Computed properties of Cu2Si (Immm)

The starting structure is a calculated one from the Alexandria database (agm003158114).

r2SCAN: meta-GGA DFT (our DFT code), gave the structure
HSE06: hybrid DFT (our DFT code), relaxed for itself

Computing times, on virtual CPUs of a shared AMD EPYC server
Method | k-points | One run
r2SCAN (our DFT code) | 14×14×14 | 38 s on 1 CPU
r2SCAN-L (VASP) | 14×14×14 | not given
r2SCAN+D3(BJ) (our DFT code) | 14×14×14 | 27 s on 1 CPU
HISS (our DFT code) | 11×11×11 | 35 s on 4 CPUs
HSE06 (our DFT code) | 11×11×11 | 37 s on 4 CPUs
One run is the wall time to compute the 3-atom cell from scratch, at fixed geometry with those k-points, plus any analysis of its bands, orbitals and charges, which differs between methods.

The plasma energy is the unscreened one, from the bands' slopes on the Fermi surface, which was sampled on a fine grid of its own, and not on the k-mesh. It is not the plasmon's energy, which is shifted by transitions between bands. Among metals that have been measured, Drude fits to optical data mostly come within 10% of such values for simple and noble metals. They are up to about 40% lower for transition metals and their compounds, and lower still for strongly correlated ones. The mean over directions is a root mean square. The resistivity is only the part that phonons cause in a perfect, ordered crystal, by the Boltzmann equation with harmonic phonons and no thermal expansion. In tests, half of 74 compounds measured 1.1 to 2 times r2SCAN's value, or 1.2 to 2.1 times PBEsol's, in part from their defects. A quarter measured more, carbides often several times as much, and a few about a third less than was computed. The mean over directions is the inverse of the mean conductivity, and is near a polycrystal's value. HSE06 tends to make a metal's bands too wide and its moments too large, so a GGA is often nearer to measurement.

{"space_group": "Immm (No. 71)", "abc_angstrom": [2.738, 3.537, 7.399], "angles": [90, 90, 90], "sites": [["Si", "2a", 0, 0, 0], ["Cu", "4i", 0, 0, 0.3328]]}

Method | Formation energy (eV/atom) | Volume per atom (Å³) | Resistivity from phonons at 300 K (mean over directions), in μΩ cm | Drude plasma energy (mean over directions), in eV
r2SCAN | 0.033 | 11.94 | 9.45 | 7.45
HSE06 | 0.035 | 12.33 | n/a | n/a

It has no band gap in r2SCAN. It has none in HISS or HSE06 either.

At 0 K, r2SCAN finds no imaginary vibration in a supercell of 375 atoms. In r2SCAN it is unstable against its elements.